Relaxed structures: Hf2ZrTiO8

In Hf2ZrTiO8, every O atom was replaced by S or Se. Each began in the structure of Hf2ZrTiO8, and the atoms and the lattice relaxed within its symmetry.

Hf2ZrTiO8 (P-42m), relaxed in PBE+U (SIESTA):
{"group": "P-42m", "cell": {"a": 5.101, "c": 5.107}, "sites": [["Hf", "2f", 0, 0.5, 0.5], ["O", "4n", 0.2142, 0.2142, 0.216], ["O", "4n", 0.2903, 0.2903, 0.7081], ["Ti", "1a", 0, 0, 0], ["Zr", "1d", 0.5, 0.5, 0]]}

Hf2ZrTiS8 (P-42m), unstable to distortion according to a learned potential, relaxed in PBEsol (VASP):
{"group": "P-42m", "cell": {"a": 6.12, "c": 6.181}, "sites": [["Hf", "2f", 0, 0.5, 0.5], ["S", "4n", 0.221, 0.221, 0.2145], ["S", "4n", 0.2919, 0.2919, 0.7012], ["Ti", "1a", 0, 0, 0], ["Zr", "1d", 0.5, 0.5, 0]]}

Hf2ZrTiSe8 (P-42m), unstable to distortion according to a learned potential, relaxed in PBEsol (VASP):
{"group": "P-42m", "cell": {"a": 6.434, "c": 6.516}, "sites": [["Hf", "2f", 0, 0.5, 0.5], ["Se", "4n", 0.2241, 0.2241, 0.214], ["Se", "4n", 0.2881, 0.2881, 0.7029], ["Ti", "1a", 0, 0, 0], ["Zr", "1d", 0.5, 0.5, 0]]}

Hf2ZrTiSe8 (P-42m), unstable to distortion according to a learned potential, relaxed in PBE+U (SIESTA):
{"group": "P-42m", "cell": {"a": 6.531, "c": 6.644}, "sites": [["Hf", "2f", 0, 0.5, 0.5], ["Se", "4n", 0.2284, 0.2284, 0.2108], ["Se", "4n", 0.2837, 0.2837, 0.7015], ["Ti", "1a", 0, 0, 0], ["Zr", "1d", 0.5, 0.5, 0]]}
